Cubic Na2LiFeH6 from first principles

This crystal was modelled from Na2LiCoH6 (Fm-3m) by replacing Co by Fe.

We optimised the atoms and lattice with plane-wave PBEsol in VASP, keeping the symmetry. We then ran r2SCAN+SOC (VASP) on the result. For comparison we relaxed it with the machine-learned potential PET-OMat-S.

Computing times, on virtual CPUs of a shared AMD EPYC server
Method | k-points | One run
PBEsol (VASP) | 7×7×7 | not given
r2SCAN (GPAW) | 7×7×7 | 2.7 min on 2 CPUs
r2SCAN+SOC (VASP) | 7×7×7 | not given
v2-sregTM (VASP) | 7×7×7 | not given
MN12-SX (VASP) | 4×4×4 | not given
RPA@PBEsol (VASP) | n/a | not given
PET-OMat-S | n/a | under 1 s on 1 CPU
PBEsol+DMFT (w2dynamics) | 14×14×14 | not given
One run is the wall time to compute the 10-atom cell from scratch, at fixed geometry with those k-points, plus any analysis of its bands, orbitals and charges, which differs between methods. The RPA's time for a cell covers about twenty starts of its program, on the primitive cell and several k-meshes, which count as one run. DMFT's k-points and times are for primitive cells, which can have fewer atoms, and one run covers its bands and all the iterations of its loop.

The density of states is a broadened average over interpolated bands, and can be 20% or more from the value at the Fermi level itself. Bulk Na2LiFeH6 was computed with parallel spins. At its relaxed geometry under PBEsol, the lower of two antiparallel starts ends about 20 meV per magnetic atom higher, and no other order was tried. A review of the runs doubts the spin moment per atom and density of states from LDA (VWN) (FLEUR), as the run may have ended in a false, metastable or unconverged electronic or spin state.

The crystal is cubic (Fm-3m). Its primitive cell in fractional coordinates:
a, b, c = 4.987, 4.987, 4.987 Å; α, β, γ = 60°, 60°, 60°
H 0.7252 0.2748 0.2748
H 0.2748 0.7252 0.7252
H 0.2748 0.7252 0.2748
H 0.7252 0.2748 0.7252
H 0.2748 0.2748 0.7252
H 0.7252 0.7252 0.2748
Li 0 0 0
Na 0.25 0.25 0.25
Na 0.75 0.75 0.75
Fe 0.5 0.5 0.5

Property | PBEsol | r2SCAN+SOC | PET-OMat-S
Formation energy (eV/atom) | −0.207 | n/a | −0.191
Spin moment per atom (μB) | 0.10 | 0.10 | n/a
Volume per atom (Å³) | 8.77 | n/a | 9.20
Bulk modulus (GPa) | 42 | n/a | 40
Density of states at E_F (states/eV per atom) | 0.68 | 0.46 | n/a

It has no band gap in PBEsol, and the states at the Fermi level are mainly Fe d. All-electron LDA (VWN) in the program FLEUR disagrees on the density of states at E_F, giving 1.32 states/eV per atom. The hybrid HSE06 in the program VASP has no result, as it failed a test of convergence. Dynamical mean-field theory (PBEsol+DMFT in w2dynamics; U = 6.6 eV and J = 0.82 eV on Fe d) describes the paramagnet at 600 K. Such results depend on U and J, and a gap is typically 0.6 eV off. The paramagnet is an insulator, whose states are 96% Fe d just below the gap and 95% just above. It has a gap of about 1.0 eV and unscreened d moments of up to 1.1 μB.

At 0 K, PET-OMat-S finds no imaginary vibration in a supercell of 80 atoms. The RPA's numerical error is about 5 meV per atom in a crystal with a clear gap and 15 in one without (40 in a magnetic metal), or at times three times that, so it doesn't resolve smaller differences. Its formation energies count from magnetic elements whose own energies can be 0.1 to 0.2 eV per atom off. In RPA@PBEsol (VASP), at the PBEsol geometry and so with some strain energy, this crystal's formation energy from the elements is −0.197 eV/atom.